Cs2SBr3I3 (R3m)

Cs2SBr3I3 was built from K2TeBr3I3 (R3m; itself made from Cs2PtI6 by substitution) by replacing Te by S, then replacing K by Cs.

Method
The geometry is from PBEsol (VASP, 450 eV cutoff) under symmetry constraints. Single-point runs followed with the hybrid PBE0@PBE (GPAW). Values from the machine-learned potential SevenNet-l3i5+D3(BJ) follow a separate relaxation.

Computing times, on virtual CPUs of a shared server
Method | k-points | One run
PBEsol (VASP) | 4×4×4 | not given
r2SCAN (VASP) | 4×4×4 | not given
PBE0@PBE (GPAW) | 2×2×2 | 1.9 min on 2 CPUs
SevenNet-l3i5+D3(BJ) | n/a | under 1 s on 1 CPU
One run is the wall time to compute the 9-atom cell from scratch, at fixed geometry with those k-points, plus any analysis of its bands, orbitals and charges, which differs between methods.

Spin-orbit coupling is left out of the properties listed below, though the crystal holds I. The formation energy's elemental references include the Br2 molecule, the I2 molecule and the S8 molecule.

Structure
The crystal is trigonal (R3m). Its primitive cell in POSCAR format:
Cs2SBr3I3
1.0
3.8827 2.2417 6.273
-3.8827 2.2417 6.273
0 -4.4833 6.273
Cs Br S I
2 3 1 3
Direct
0.2494 0.2494 0.2494
0.7481 0.7481 0.7481
0.2269 0.7672 0.7672
0.7672 0.2269 0.7672
0.7672 0.7672 0.2269
0.9991 0.9991 0.9991
0.244 0.754 0.244
0.244 0.244 0.754
0.754 0.244 0.244

S has 3 Br at 2.54 and 3 I at 2.68 Å.

Properties
Property | Method and value
Band gap (eV) | PBEsol gives 0.79, PBE0@PBE gives 2.39
Formation energy (eV/atom) | PBEsol gives −0.939, SevenNet-l3i5+D3(BJ) gives −1.045
Volume per atom (Å³) | PBEsol gives 36.40, SevenNet-l3i5+D3(BJ) gives 38.45
Bulk modulus (GPa) | SevenNet-l3i5+D3(BJ) gives 11
Harmonic-mean hole mass (m_e) | PBEsol gives 0.91

In PBEsol the gap is indirect; the valence edge is mainly I p and Br p; the conduction edge is mainly S p and Br p.

Stability
At 0 K, SevenNet-l3i5+D3(BJ) finds no imaginary vibration in a supercell of 72 atoms.